Relaxed structures: Al6P2AsSb3

One point defect at a time was put into Al6P2AsSb3: Al vacancy (next to 3 P and 1 Sb); P vacancy (site 2 of 2); P-on-As antisite. The perfect cell has 48 atoms. Its lattice was held, and the atoms relaxed.

Al6P2AsSb3 (P3m1), relaxed in PBEsol (our DFT code):
{"group": "P3m1", "cell": {"a": 4.12, "c": 20.412}, "sites": [["Al", "1a", 0, 0, 0.1512], ["Al", "1a", 0, 0, 0.4906], ["Al", "1a", 0, 0, 0.8515], ["Al", "1c", "2/3", "1/3", 0.0012], ["Al", "1c", "2/3", "1/3", 0.3322], ["Al", "1c", "2/3", "1/3", 0.6709], ["As", "1a", 0, 0, 0.3696], ["P", "1a", 0, 0, 0.0345], ["P", "1c", "2/3", "1/3", 0.8843], ["Sb", "1a", 0, 0, 0.7211], ["Sb", "1c", "2/3", "1/3", 0.202], ["Sb", "1c", "2/3", "1/3", 0.541]]}

A neutral Al vacancy (next to 3 P and 1 Sb) in Al6P2AsSb3 (P3m1), 48-atom cell, relaxed in PBEsol (our DFT code) (doubtful):
{"group": "P3m1", "cell": {"a": 8.24, "c": 20.412}, "sites": [["Al", "1a", 0, 0, 0.3336], ["Al", "1a", 0, 0, 0.6733], ["Al", "1a", 0, 0, 0.9961], ["Al", "1c", "2/3", "1/3", 0.1455], ["Al", "1c", "2/3", "1/3", 0.4874], ["Al", "3d", 0.0018, 0.5009, 0.3313], ["Al", "3d", 0.1662, 0.3323, 0.1459], ["Al", "3d", 0.1688, 0.3375, 0.4934], ["Al", "3d", 0.1689, 0.3377, 0.8493], ["Al", "3d", 0.5006, 0.0013, 0.9929], ["Al", "3d", 0.5257, 0.0514, 0.6802], ["As", "1c", "2/3", "1/3", 0.367], ["As", "3d", 0.1674, 0.3349, 0.3713], ["P", "1a", 0, 0, 0.8801], ["P", "1c", "2/3", "1/3", 0.0296], ["P", "3d", 0.005, 0.5025, 0.8768], ["P", "3d", 0.1667, 0.3335, 0.03], ["Sb", "1a", 0, 0, 0.2017], ["Sb", "1a", 0, 0, 0.5425], ["Sb", "1c", "2/3", "1/3", 0.7836], ["Sb", "3d", 0.0004, 0.5002, 0.2001], ["Sb", "3d", 0.1704, 0.3407, 0.7181], ["Sb", "3d", 0.5038, 0.0075, 0.547]]}

A neutral Al vacancy (next to 3 P and 1 Sb) in Al6P2AsSb3 (P3m1), 48-atom cell, relaxed in r2SCAN (VASP):
{"group": "P3m1", "cell": {"a": 8.259, "c": 20.484}, "sites": [["Al", "1a", 0, 0, 0.3334], ["Al", "1a", 0, 0, 0.6713], ["Al", "1a", 0, 0, 0.9985], ["Al", "1c", "2/3", "1/3", 0.1461], ["Al", "1c", "2/3", "1/3", 0.4883], ["Al", "3d", 0.0005, 0.5003, 0.3318], ["Al", "3d", 0.0019, 0.5009, 0.9959], ["Al", "3d", 0.1661, 0.3321, 0.1483], ["Al", "3d", 0.1676, 0.3352, 0.4912], ["Al", "3d", 0.1694, 0.3388, 0.8526], ["Al", "3d", 0.512, 0.0241, 0.6743], ["As", "1c", "2/3", "1/3", 0.3685], ["As", "3d", 0.1672, 0.3343, 0.3704], ["P", "1a", 0, 0, 0.8827], ["P", "1c", "2/3", "1/3", 0.0311], ["P", "3d", 0.0135, 0.5068, 0.8818], ["P", "3d", 0.1662, 0.3324, 0.0336], ["Sb", "1a", 0, 0, 0.203], ["Sb", "1a", 0, 0, 0.5413], ["Sb", "1c", "2/3", "1/3", 0.75], ["Sb", "3d", 0.1681, 0.3363, 0.7204], ["Sb", "3d", 0.5004, 0.0007, 0.2013], ["Sb", "3d", 0.5018, 0.0035, 0.5433]]}

A neutral P vacancy (site 2 of 2) in Al6P2AsSb3 (P3m1), 48-atom cell, relaxed in PBEsol (our DFT code):
{"group": "P3m1", "cell": {"a": 8.24, "c": 20.412}, "sites": [["Al", "1a", 0, 0, 0.0046], ["Al", "1a", 0, 0, 0.3317], ["Al", "1a", 0, 0, 0.6725], ["Al", "1c", "2/3", "1/3", 0.0923], ["Al", "1c", "2/3", "1/3", 0.4907], ["Al", "1c", "2/3", "1/3", 0.8561], ["Al", "3d", 0.0017, 0.5009, 0.6726], ["Al", "3d", 0.1673, 0.3346, 0.4875], ["Al", "3d", 0.1676, 0.3351, 0.8586], ["Al", "3d", 0.169, 0.338, 0.1531], ["Al", "3d", 0.5007, 0.0013, 0.0115], ["Al", "3d", 0.5031, 0.0063, 0.3258], ["As", "1c", "2/3", "1/3", 0.3699], ["As", "3d", 0.1684, 0.3368, 0.3658], ["P", "1a", 0, 0, 0.8876], ["P", "3d", 0.1655, 0.331, 0.0374], ["P", "3d", 0.5017, 0.0033, 0.892], ["Sb", "1a", 0, 0, 0.2026], ["Sb", "1a", 0, 0, 0.5403], ["Sb", "1c", "2/3", "1/3", 0.7238], ["Sb", "3d", 0.0018, 0.5009, 0.5417], ["Sb", "3d", 0.1666, 0.3332, 0.7255], ["Sb", "3d", 0.5171, 0.0341, 0.1929]]}

A neutral P vacancy (site 2 of 2) in Al6P2AsSb3 (P3m1), 48-atom cell, relaxed in r2SCAN (VASP):
{"group": "P3m1", "cell": {"a": 8.259, "c": 20.484}, "sites": [["Al", "1a", 0, 0, 0.0041], ["Al", "1a", 0, 0, 0.332], ["Al", "1a", 0, 0, 0.6723], ["Al", "1c", "2/3", "1/3", 0.0932], ["Al", "1c", "2/3", "1/3", 0.4902], ["Al", "1c", "2/3", "1/3", 0.8564], ["Al", "3d", 0.0008, 0.5004, 0.6725], ["Al", "3d", 0.0012, 0.5006, 0.0108], ["Al", "3d", 0.1673, 0.3345, 0.4878], ["Al", "3d", 0.1674, 0.3348, 0.8576], ["Al", "3d", 0.1684, 0.3369, 0.1529], ["Al", "3d", 0.5028, 0.0055, 0.3266], ["As", "1c", "2/3", "1/3", 0.3698], ["As", "3d", 0.1681, 0.3362, 0.3666], ["P", "1a", 0, 0, 0.8875], ["P", "3d", 0.1654, 0.3308, 0.0378], ["P", "3d", 0.5014, 0.0027, 0.8917], ["Sb", "1a", 0, 0, 0.203], ["Sb", "1a", 0, 0, 0.5404], ["Sb", "1c", "2/3", "1/3", 0.7239], ["Sb", "3d", 0.0012, 0.5006, 0.5416], ["Sb", "3d", 0.1667, 0.3335, 0.7247], ["Sb", "3d", 0.5149, 0.0297, 0.1938]]}

A neutral P-on-As antisite in Al6P2AsSb3 (P3m1), 48-atom cell, relaxed in PBEsol (our DFT code):
{"group": "P3m1", "cell": {"a": 8.24, "c": 20.412}, "sites": [["Al", "1a", 0, 0, 0.0015], ["Al", "1a", 0, 0, 0.3328], ["Al", "1a", 0, 0, 0.6711], ["Al", "1c", "2/3", "1/3", 0.1509], ["Al", "1c", "2/3", "1/3", 0.4867], ["Al", "1c", "2/3", "1/3", 0.8518], ["Al", "3d", 0.0004, 0.5002, 0.0013], ["Al", "3d", 0.1665, 0.333, 0.4906], ["Al", "3d", 0.1667, 0.3335, 0.8511], ["Al", "3d", 0.1668, 0.3336, 0.152], ["Al", "3d", 0.5006, 0.0013, 0.6701], ["Al", "3d", 0.5034, 0.0068, 0.3333], ["As", "3d", 0.1668, 0.3336, 0.3697], ["P", "1a", 0, 0, 0.8843], ["P", "1c", "2/3", "1/3", 0.0343], ["P", "1c", "2/3", "1/3", 0.3692], ["P", "3d", 0.0003, 0.5001, 0.8844], ["P", "3d", 0.1667, 0.3335, 0.0352], ["Sb", "1a", 0, 0, 0.2025], ["Sb", "1a", 0, 0, 0.5413], ["Sb", "1c", "2/3", "1/3", 0.7213], ["Sb", "3d", 0.1671, 0.3342, 0.7205], ["Sb", "3d", 0.5006, 0.0012, 0.2028], ["Sb", "3d", 0.5011, 0.0023, 0.5399]]}

A neutral P-on-As antisite in Al6P2AsSb3 (P3m1), 48-atom cell, relaxed in r2SCAN (VASP):
{"group": "P3m1", "cell": {"a": 8.259, "c": 20.484}, "sites": [["Al", "1a", 0, 0, 0.0014], ["Al", "1a", 0, 0, 0.3329], ["Al", "1a", 0, 0, 0.6708], ["Al", "1c", "2/3", "1/3", 0.1511], ["Al", "1c", "2/3", "1/3", 0.4867], ["Al", "1c", "2/3", "1/3", 0.8513], ["Al", "3d", 0.0003, 0.5002, 0.0012], ["Al", "3d", 0.1665, 0.333, 0.4904], ["Al", "3d", 0.1667, 0.3335, 0.8509], ["Al", "3d", 0.1668, 0.3335, 0.1521], ["Al", "3d", 0.5005, 0.001, 0.6699], ["Al", "3d", 0.5033, 0.0066, 0.3334], ["As", "3d", 0.1667, 0.3335, 0.3698], ["P", "1a", 0, 0, 0.8846], ["P", "1c", "2/3", "1/3", 0.035], ["P", "1c", "2/3", "1/3", 0.3695], ["P", "3d", 0.0002, 0.5001, 0.8846], ["P", "3d", 0.1668, 0.3335, 0.0357], ["Sb", "1a", 0, 0, 0.2025], ["Sb", "1a", 0, 0, 0.541], ["Sb", "1c", "2/3", "1/3", 0.7208], ["Sb", "3d", 0.167, 0.334, 0.7202], ["Sb", "3d", 0.5006, 0.0011, 0.2029], ["Sb", "3d", 0.501, 0.0021, 0.5397]]}
